Relaxed structures: CrIr5

In CrIr5, every Ir atom was replaced by Co or Pt. Each began in the structure of CrIr5, and the atoms and the lattice relaxed within its symmetry.

CrIr5 (P-62m), relaxed in optB88-vdW (VASP):
{"group": "P-62m", "cell": {"a": 4.75, "c": 4.351}, "sites": [["Cr", "1a", 0, 0, 0], ["Ir", "2c", "1/3", "2/3", 0], ["Ir", "3g", 0, 0.3276, 0.5]]}

CrIr5 (P-62m), relaxed in TM (VASP):
{"group": "P-62m", "cell": {"a": 4.686, "c": 4.301}, "sites": [["Cr", "1a", 0, 0, 0], ["Ir", "2c", "1/3", "2/3", 0], ["Ir", "3g", 0, 0.3287, 0.5]]}

CrIr5 (P-62m), relaxed in HSE06 (our DFT code):
{"group": "P-62m", "cell": {"a": 4.676, "c": 4.281}, "sites": [["Cr", "1a", 0, 0, 0], ["Ir", "2c", "1/3", "2/3", 0], ["Ir", "3g", 0, 0.3289, 0.5]]}

CrIr5 (P-62m), relaxed in HISS (our DFT code):
{"group": "P-62m", "cell": {"a": 4.649, "c": 4.271}, "sites": [["Cr", "1a", 0, 0, 0], ["Ir", "2c", "1/3", "2/3", 0], ["Ir", "3g", 0, 0.3287, 0.5]]}

CrCo5 (P-62m), spin-polarized, relaxed in PBEsol (our DFT code) (doubtful):
{"group": "P-62m", "cell": {"a": 4.258, "c": 3.911}, "sites": [["Co", "2c", "1/3", "2/3", 0], ["Co", "3g", 0, 0.3369, 0.5], ["Cr", "1a", 0, 0, 0]]}

CrPt5 (P-62m), spin-polarized, not the ground state, relaxed in PBEsol (our DFT code):
{"group": "P-62m", "cell": {"a": 4.737, "c": 4.529}, "sites": [["Cr", "1a", 0, 0, 0], ["Pt", "2c", "1/3", "2/3", 0], ["Pt", "3g", 0, 0.3314, 0.5]]}

CrPt5 (P-62m), spin-polarized, not the ground state, relaxed in optB88-vdW (VASP):
{"group": "P-62m", "cell": {"a": 4.805, "c": 4.619}, "sites": [["Cr", "1a", 0, 0, 0], ["Pt", "2c", "1/3", "2/3", 0], ["Pt", "3g", 0, 0.3314, 0.5]]}

CrPt5 (P-62m), spin-polarized, not the ground state, relaxed in TM (VASP):
{"group": "P-62m", "cell": {"a": 4.732, "c": 4.567}, "sites": [["Cr", "1a", 0, 0, 0], ["Pt", "2c", "1/3", "2/3", 0], ["Pt", "3g", 0, 0.3329, 0.5]]}

CrPt5 (P-62m), spin-polarized, not the ground state, relaxed in HSE06 (our DFT code):
{"group": "P-62m", "cell": {"a": 4.731, "c": 4.682}, "sites": [["Cr", "1a", 0, 0, 0], ["Pt", "2c", "1/3", "2/3", 0], ["Pt", "3g", 0, 0.3356, 0.5]]}

CrPt5 (P-62m), spin-polarized, not the ground state, relaxed in HISS (our DFT code):
{"group": "P-62m", "cell": {"a": 4.724, "c": 4.693}, "sites": [["Cr", "1a", 0, 0, 0], ["Pt", "2c", "1/3", "2/3", 0], ["Pt", "3g", 0, 0.3361, 0.5]]}

CrCo5 (P-62m), held on the lattice of CrIr5, spin-polarized, relaxed in PBEsol (our DFT code) (doubtful):
{"group": "P-62m", "cell": {"a": 4.685, "c": 4.295}, "sites": [["Co", "2c", "1/3", "2/3", 0], ["Co", "3g", 0, 0.3586, 0.5], ["Cr", "1a", 0, 0, 0]]}

CrCo5 (P-62m), held on the lattice of CrIr5, spin-polarized, relaxed in HISS (our DFT code) (doubtful):
{"group": "P-62m", "cell": {"a": 4.649, "c": 4.272}, "sites": [["Co", "2c", "1/3", "2/3", 0], ["Co", "3g", 0, 0.3633, 0.5], ["Cr", "1a", 0, 0, 0]]}
